Relaxed structures: NbPd

In NbPd, a fraction x of the Nb atoms was replaced by Ta. Every composition used one cell of 8 atoms with 4 of these sites, and the atoms and the lattice relaxed.

NbPd (P4/mmm), relaxed in SG4 (VASP):
{"group": "P4/mmm", "cell": {"a": 2.779, "c": 4.07}, "sites": [["Nb", "1a", 0, 0, 0], ["Pd", "1d", 0.5, 0.5, 0.5]]}

NbPd (P4/mmm), relaxed in r2SCAN+D3(BJ)-ATM+SOC (our DFT code):
{"group": "P4/mmm", "cell": {"a": 2.791, "c": 4.098}, "sites": [["Nb", "1a", 0, 0, 0], ["Pd", "1d", 0.5, 0.5, 0.5]]}

TaNb3Pd4 (I4/mmm), relaxed in PBEsol (our DFT code):
{"group": "I4/mmm", "cell": {"a": 5.563, "c": 8.146}, "sites": [["Nb", "2b", 0, 0, 0.5], ["Nb", "4c", 0, 0.5, 0], ["Pd", "8f", 0.25, 0.25, 0.25], ["Ta", "2a", 0, 0, 0]]}

TaNb3Pd4 (I4/mmm), relaxed in r2SCAN+D3(BJ)-ATM+SOC (our DFT code):
{"group": "I4/mmm", "cell": {"a": 5.582, "c": 8.192}, "sites": [["Nb", "2b", 0, 0, 0.5], ["Nb", "4c", 0, 0.5, 0], ["Pd", "8f", 0.25, 0.25, 0.25], ["Ta", "2a", 0, 0, 0]]}

TaNb3Pd4 (I4/mmm), relaxed in HSE06 (our DFT code):
{"group": "I4/mmm", "cell": {"a": 5.56, "c": 8.248}, "sites": [["Nb", "2b", 0, 0, 0.5], ["Nb", "4c", 0, 0.5, 0], ["Pd", "8f", 0.25, 0.25, 0.25], ["Ta", "2a", 0, 0, 0]]}

TaNbPd2 (P4/mmm), relaxed in SG4 (VASP):
{"group": "P4/mmm", "cell": {"a": 3.934, "c": 4.072}, "sites": [["Nb", "1c", 0.5, 0.5, 0], ["Pd", "2e", 0, 0.5, 0.5], ["Ta", "1a", 0, 0, 0]]}

TaNbPd2 (P4/mmm), relaxed in r2SCAN+D3(BJ)-ATM+SOC (our DFT code):
{"group": "P4/mmm", "cell": {"a": 3.946, "c": 4.095}, "sites": [["Nb", "1c", 0.5, 0.5, 0], ["Pd", "2e", 0, 0.5, 0.5], ["Ta", "1a", 0, 0, 0]]}

TaNbPd2 (P4/mmm), relaxed in HSE06 (our DFT code):
{"group": "P4/mmm", "cell": {"a": 3.934, "c": 4.124}, "sites": [["Nb", "1c", 0.5, 0.5, 0], ["Pd", "2e", 0, 0.5, 0.5], ["Ta", "1a", 0, 0, 0]]}

Ta3NbPd4 (I4/mmm), relaxed in PBEsol (our DFT code):
{"group": "I4/mmm", "cell": {"a": 5.563, "c": 8.147}, "sites": [["Nb", "2b", 0, 0, 0.5], ["Pd", "8f", 0.25, 0.25, 0.25], ["Ta", "2a", 0, 0, 0], ["Ta", "4c", 0, 0.5, 0]]}

Ta3NbPd4 (I4/mmm), relaxed in r2SCAN+D3(BJ)-ATM+SOC (our DFT code):
{"group": "I4/mmm", "cell": {"a": 5.58, "c": 8.189}, "sites": [["Nb", "2b", 0, 0, 0.5], ["Pd", "8f", 0.25, 0.25, 0.25], ["Ta", "2a", 0, 0, 0], ["Ta", "4c", 0, 0.5, 0]]}

Ta3NbPd4 (I4/mmm), relaxed in HSE06 (our DFT code):
{"group": "I4/mmm", "cell": {"a": 5.569, "c": 8.242}, "sites": [["Nb", "2b", 0, 0, 0.5], ["Pd", "8f", 0.25, 0.25, 0.25], ["Ta", "2a", 0, 0, 0], ["Ta", "4c", 0, 0.5, 0]]}

TaPd (P4/mmm), relaxed in SG4 (VASP):
{"group": "P4/mmm", "cell": {"a": 2.783, "c": 4.076}, "sites": [["Pd", "1d", 0.5, 0.5, 0.5], ["Ta", "1a", 0, 0, 0]]}

TaPd (P4/mmm), relaxed in r2SCAN+D3(BJ)-ATM+SOC (our DFT code):
{"group": "P4/mmm", "cell": {"a": 2.789, "c": 4.095}, "sites": [["Pd", "1d", 0.5, 0.5, 0.5], ["Ta", "1a", 0, 0, 0]]}
